Computed properties of SrCo3Rh2P2 (Cm)

SrCo3Rh2P2 was built from SrRh5P2 (Immm) by replacing 60% of the Rh by Co in an ordered pattern.

The geometry is from r2SCAN (500 eV cutoff) under symmetry constraints. Values from the hybrid HSE06 and PBEsol follow a separate relaxation.

Computing times, on virtual CPUs of a shared AMD EPYC server
Method | k-points | One run
r2SCAN | 11×11×11 | 4.3 min on 2 CPUs
PBEsol | 11×11×11 | 3.8 min on 1 CPU
r2SCAN (second run) | 11×11×11 | 2.8 min on 2 CPUs
HSE06 | 9×9×9 | 2.5 min on 12 CPUs
One run is the wall time to compute the 8-atom cell from scratch, at fixed geometry with those k-points, plus any analysis of its bands, orbitals and charges, which differs between methods.

The properties listed below are for a state with no moment on Co. The formation energy's elemental references include orthorhombic P. HSE06 tends to make a metal's bands too wide and its moments too large, so a GGA is often nearer to measurement. The density of states is a broadened average over interpolated bands, and can be 20% or more from the value at the Fermi level itself.

The crystal is monoclinic (Cm). Its primitive cell in JSON:
{"lattice_angstrom": [[-1.8314, 3.2849, 4.8355], [1.8314, -3.2103, 4.7823], [1.8314, 3.2103, -4.7823]], "species": ["P", "P", "Sr", "Rh", "Rh", "Co", "Co", "Co"], "fractional": [[0.2684, 0.7603, 0.5082], [0.7278, 0.2346, 0.4932], [0.9926, 0.0018, 0.9908], [0.5163, 0.0006, 0.5156], [0.1497, 0.3466, 0.8031], [0.5119, 0.3244, 0.1875], [0.4756, 0.6596, 0.8159], [0.8577, 0.672, 0.1856]]}

Property | r2SCAN | HSE06 | PBEsol
Formation energy (eV/atom) | −0.469 | −0.388 | −0.565
Volume per atom (Å³) | 14.30 | 14.29 | 13.98
Bulk modulus (GPa) | 148 | n/a | 157
Density of states within 0.4 eV of E_F (states/eV per atom) | 0.87 | 0.40 | 0.99

It has no band gap in r2SCAN, and the states at the Fermi level are mainly Co d. It has none in HSE06 either.

At 0 K, PBEsol finds no imaginary vibration at the zone centre. Its r2SCAN energy of mixing from SrRh5P2 and SrCo5P2 in the Immm structure is +10 meV/atom.